Tetragonal RuCo8 from first principles

This crystal was derived from RuRh8 (I4/mmm) by replacing Rh by Co.

Method
We optimised the atoms and lattice with plane-wave PBEsol in VASP, keeping the symmetry. We then ran r2SCAN (VASP) and TM (VASP) on the result. For comparison we relaxed it with the machine-learned potential MACE-MPA-0.

Computing times, on virtual CPUs of a shared Intel Xeon server
Method | k-points | One run
PBEsol (VASP) | 9×9×9 | not given
r2SCAN (VASP) | 9×9×9 | not given
TM (VASP) | 9×9×9 | not given
MACE-MPA-0 | n/a | under 1 s on 1 CPU
PBEsol+DMFT (w2dynamics) | 10×10×10 | 8.8 min on 16 CPUs
One run is the wall time to compute the 9-atom cell from scratch, at fixed geometry with those k-points, plus any analysis of its bands, orbitals and charges, which differs between methods. DMFT's k-points and times are for primitive cells, which can have fewer atoms, and one run covers its bands and all the iterations of its loop.

TM is Tao and Mo's meta-GGA, which comes from an expansion of the density matrix. The density of states is a broadened average over interpolated bands, and can be 20% or more from the value at the Fermi level itself. The spins were started parallel, and another order may lie lower.

Structure
The crystal is tetragonal (I4/mmm). Its primitive cell in extended XYZ format, in Å:
9
Lattice="-3.7154 3.7154 1.7461 3.7154 -3.7154 1.7461 3.7154 3.7154 -1.7461" pbc="T T T"
Ru 0 0 0
Co 2.449 2.449 0
Co 1.266 1.266 1.746
Co 1.266 -1.266 1.746
Co -1.266 1.266 1.746
Co 2.505 0 0
Co 4.926 0 0
Co 0 2.505 0
Co 0 4.926 0

Properties
Property | Method and value
Formation energy (eV/atom) | PBEsol gives 0.101, MACE-MPA-0 gives 0.081
Spin moment per atom (μB) | PBEsol gives 1.38, r2SCAN gives 1.78, TM gives 1.58
Volume per atom (Å³) | PBEsol gives 10.71, MACE-MPA-0 gives 11.31
Bulk modulus (GPa) | MACE-MPA-0 gives 201
Density of states within 0.4 eV of E_F (states/eV per atom) | PBEsol gives 1.46, r2SCAN gives 0.79, TM gives 1.16

It has no band gap in PBEsol, and the states at the Fermi level are mainly Co d. Dynamical mean-field theory (PBEsol+DMFT in w2dynamics; U = 7.3 eV and J = 0.88 eV on Co d; U = 4.7 eV and J = 0.62 eV on Ru d) describes the paramagnet at 600 K. Such results depend on U and J. The paramagnet is a Fermi liquid. It has a mass enhancement of 1.9 and no large unscreened d moment.

Stability
At 0 K, MACE-MPA-0 finds no imaginary vibration in a supercell of 72 atoms. In PBEsol it is unstable against its elements.